Relaxed structures: Ta2NbN3

Biaxial strain was applied to Ta2NbN3 in the (0001) plane. Positive strain is tensile. The atoms and the rest of the lattice relaxed, so that the only stress is the imposed one.

Ta2NbN3 (P-62m), relaxed in PBE (GPAW):
{"group": "P-62m", "cell": {"a": 5.114, "c": 5.783}, "sites": [["N", "6i", 0, 0.3316, 0.2503], ["Nb", "2c", "1/3", "2/3", 0], ["Ta", "1a", 0, 0, 0], ["Ta", "1b", 0, 0, 0.5], ["Ta", "2d", "1/3", "2/3", 0.5]]}

Ta2NbN3 (P-62m), -0.5% biaxial strain in the (0001) plane, relaxed in PBE (GPAW):
{"group": "P-62m", "cell": {"a": 5.088, "c": 5.793}, "sites": [["N", "6i", 0, 0.3317, 0.2503], ["Nb", "2c", "1/3", "2/3", 0], ["Ta", "1a", 0, 0, 0], ["Ta", "1b", 0, 0, 0.5], ["Ta", "2d", "1/3", "2/3", 0.5]]}

Ta2NbN3 (P-62m), -1% biaxial strain in the (0001) plane, relaxed in PBE (GPAW):
{"group": "P-62m", "cell": {"a": 5.063, "c": 5.804}, "sites": [["N", "6i", 0, 0.3317, 0.2503], ["Nb", "2c", "1/3", "2/3", 0], ["Ta", "1a", 0, 0, 0], ["Ta", "1b", 0, 0, 0.5], ["Ta", "2d", "1/3", "2/3", 0.5]]}

Ta2NbN3 (P-62m), -1.5% biaxial strain in the (0001) plane, relaxed in PBE (GPAW):
{"group": "P-62m", "cell": {"a": 5.037, "c": 5.815}, "sites": [["N", "6i", 0, 0.3318, 0.2502], ["Nb", "2c", "1/3", "2/3", 0], ["Ta", "1a", 0, 0, 0], ["Ta", "1b", 0, 0, 0.5], ["Ta", "2d", "1/3", "2/3", 0.5]]}

Ta2NbN3 (P-62m), -1.5% biaxial strain in the (0001) plane, other dimensions held, relaxed in PBE (GPAW):
{"group": "P-62m", "cell": {"a": 5.037, "c": 5.783}, "sites": [["N", "6i", 0, 0.3318, 0.2502], ["Nb", "2c", "1/3", "2/3", 0], ["Ta", "1a", 0, 0, 0], ["Ta", "1b", 0, 0, 0.5], ["Ta", "2d", "1/3", "2/3", 0.5]]}
